Relaxed structures: Mg3ZnTe4

In Mg3ZnTe4, one Te atom in 16 was replaced by Cl or I. All runs used one cell of 32 atoms, in which the atoms and the lattice relaxed.

Cl substituting for Te in Mg3ZnTe4 (P-43m), 1 in 16, spin-polarized, relaxed in r2SCAN (VASP):
{"group": "R3m", "cell": {"a": 17.954, "c": 11.152}, "sites": [["Cl", "3a", 0, 0, 0.4839], ["Mg", "9b", 0.0845, 0.1691, 0.8618], ["Mg", "9b", 0.1615, 0.0807, 0.5336], ["Mg", "18c", 0.081, 0.4139, 0.8626], ["Te", "9b", 0.0842, 0.1684, 0.112], ["Te", "9b", 0.1672, 0.3344, 0.767], ["Te", "9b", 0.1705, 0.0852, 0.7815], ["Te", "18c", 0.0041, 0.2483, 0.4464], ["Zn", "3a", 0, 0, 0.105], ["Zn", "9b", 0.0004, 0.5002, 0.192]]}

Cl substituting for Te in Mg3ZnTe4 (P-43m), 1 in 16, spin-polarized, relaxed in PBEsol (VASP):
{"group": "R3m", "cell": {"a": 17.878, "c": 11.115}, "sites": [["Cl", "3a", 0, 0, 0.5161], ["Mg", "9b", 0.0806, 0.1612, 0.4656], ["Mg", "9b", 0.1691, 0.0845, 0.1377], ["Mg", "18c", 0.0009, 0.2532, 0.804], ["Te", "9b", 0.0008, 0.5004, 0.5684], ["Te", "9b", 0.0857, 0.1714, 0.2175], ["Te", "9b", 0.168, 0.084, 0.8874], ["Te", "18c", 0.0894, 0.4182, 0.2201], ["Zn", "3a", 0, 0, 0.8966], ["Zn", "9b", 0.167, 0.3341, 0.142]]}

I substituting for Te in Mg3ZnTe4 (P-43m), 1 in 16, spin-polarized, relaxed in r2SCAN (VASP):
{"group": "R3m", "cell": {"a": 18.09, "c": 11.132}, "sites": [["I", "3a", 0, 0, 0.9124], ["Mg", "9b", 0.0878, 0.1757, 0.8245], ["Mg", "9b", 0.1687, 0.0843, 0.4991], ["Mg", "18c", 0.0008, 0.252, 0.1648], ["Te", "9b", 0.0007, 0.5004, 0.9236], ["Te", "9b", 0.0854, 0.1708, 0.5765], ["Te", "9b", 0.168, 0.084, 0.2482], ["Te", "18c", 0.0865, 0.4143, 0.5804], ["Zn", "3a", 0, 0, 0.24], ["Zn", "9b", 0.0003, 0.5001, 0.1648]]}

I substituting for Te in Mg3ZnTe4 (P-43m), 1 in 16, spin-polarized, relaxed in PBEsol (VASP):
{"group": "R3m", "cell": {"a": 18.003, "c": 11.068}, "sites": [["I", "3a", 0, 0, 0.087], ["Mg", "9b", 0.0877, 0.1755, 0.9922], ["Mg", "9b", 0.1688, 0.0844, 0.6655], ["Mg", "18c", 0.0008, 0.2521, 0.3324], ["Te", "9b", 0.0006, 0.5003, 0.0925], ["Te", "9b", 0.0855, 0.171, 0.7432], ["Te", "9b", 0.1662, 0.0831, 0.4137], ["Te", "18c", 0.0871, 0.4139, 0.7475], ["Zn", "3a", 0, 0, 0.3811], ["Zn", "9b", 0.0006, 0.5003, 0.3327]]}
